Crystal record: CrFeNi8 (P4/m)

This crystal was built from CrCo4 (I4/m) by replacing Co by Ni, then making a 1 + 1 superlattice of Cr and Fe (001) planes.

Structure relaxed by r2SCAN in the program VASP. Also run on that structure: MS0 (VASP). Relaxed separately: the machine-learned potential SevenNet-l3i5.

Computing times, on virtual CPUs of a shared Intel Xeon server
Method | k-points | One run
r2SCAN (VASP) | 9×6×6 | not given
MS0 (VASP) | 9×6×6 | not given
SCAN (VASP) | 9×6×6 | not given
SevenNet-l3i5 | n/a | under 1 s on 1 CPU
PBEsol+DMFT (w2dynamics) | 10×6×6 | 12 min on 16 CPUs
One run is the wall time to compute the 10-atom cell from scratch, at fixed geometry with those k-points, plus any analysis of its bands, orbitals and charges, which differs between methods. DMFT's k-points and times are for primitive cells, which can have fewer atoms, and one run covers its bands and all the iterations of its loop.

r2SCAN tends to overstate a metal's moments. MS0 is the first meta-GGA “made simple”. The spins were started parallel, and another order may lie lower.

The crystal is tetragonal (P4/m). Its primitive cell in JSON:
{"lattice_angstrom": [[0.0, 0.0, 3.5373], [5.5581, 0.0, 0.0], [0.0, 5.5581, 0.0]], "species": ["Fe", "Cr", "Ni", "Ni", "Ni", "Ni", "Ni", "Ni", "Ni", "Ni"], "fractional": [[0.0, 0.0, 0.0], [0.5, 0.5, 0.5], [0.0, 0.8045, 0.6021], [0.5, 0.3016, 0.0964], [0.0, 0.1955, 0.3979], [0.5, 0.6984, 0.9036], [0.0, 0.3979, 0.8045], [0.5, 0.9036, 0.3016], [0.0, 0.6021, 0.1955], [0.5, 0.0964, 0.6984]]}

Property | r2SCAN | SevenNet-l3i5 | MS0
Formation energy (eV/atom) | 0.012 | −0.087 | n/a
Spin moment per atom (μB) | 1.10 | n/a | 1.06
Volume per atom (Å³) | 10.93 | 10.92 | n/a
Bulk modulus (GPa) | n/a | 198 | n/a

It has no band gap in r2SCAN, and the states at the Fermi level are mainly Ni d. r2SCAN in the program GPAW has no result, as it didn't converge within the allowed steps. Dynamical mean-field theory (PBEsol+DMFT in w2dynamics; U = 4.5 eV and J = 0.7 eV on Cr d; U = 6.6 eV and J = 0.82 eV on Fe d; U = 8.5 eV and J = 0.93 eV on Ni d) describes the paramagnet at 600 K. Such results depend on U and J. The paramagnet is a metal whose carriers scatter off the localised d electrons of Fe, so no mass enhancement is given. It has unscreened d moments of up to 2.4 μB.

At 0 K, SevenNet-l3i5 finds no imaginary vibration in a supercell of 80 atoms.